Fe4Co3Pt (P4/mmm)

Fe4Co3Pt was modelled from Fe4Co3Ni (P4/mmm; itself made from CoFe by substitution) by replacing Ni by Pt.

We optimised the atoms and lattice with plane-wave PBEsol in GPAW, keeping the symmetry. We then ran LAK (VASP) and all-electron LDA (FLEUR) on the result. For comparison we relaxed it with the machine-learned potential MACE-MPA-0.

Computing times, on virtual CPUs of a shared server
Method | k-points | One run
PBEsol (GPAW) | 13×13×3 | 2.9 min on 8 CPUs
LDA (FLEUR) | 13×13×3 | not given
LAK (VASP) | 13×13×3 | not given
MACE-MPA-0 | n/a | under 1 s on 1 CPU
One run is the wall time to compute the 8-atom cell from scratch, at fixed geometry with those k-points, plus any analysis of its bands, orbitals and charges, which differs between methods.

The density of states is a broadened average over interpolated bands, and can be 20% or more from the value at the Fermi level itself. The spins were started parallel, and another order may lie lower.

data_Fe4Co3Pt
_symmetry_space_group_name_H-M 'P4/mmm'
_symmetry_Int_Tables_number 123
_cell_length_a 2.747
_cell_length_b 2.747
_cell_length_c 12.395
_cell_angle_alpha 90
_cell_angle_beta 90
_cell_angle_gamma 90
loop_
_atom_site_label
_atom_site_fract_x
_atom_site_fract_y
_atom_site_fract_z
Fe1 0 0 0.1172
Fe2 0 0 0.3531
Co1 0.5 0.5 0
Co2 0.5 0.5 0.2311
Pt1 0.5 0.5 0.5

Property | Method and value
Formation energy (eV/atom) | PBEsol gives −0.050, MACE-MPA-0 gives −0.063
Spin moment per atom (μB) | PBEsol gives 2.06, LAK gives 2.23, LDA gives 2.00
Volume per atom (Å³) | PBEsol gives 11.70, MACE-MPA-0 gives 12.29
Bulk modulus (GPa) | MACE-MPA-0 gives 204
Density of states at E_F (states/eV per atom) | PBEsol gives 0.71, LAK gives 0.39, LDA gives 0.85

It has no band gap in PBEsol, and the states at the Fermi level are mainly Fe d and Co d.

At 0 K, MACE-MPA-0 finds no imaginary vibration in a supercell of 32 atoms.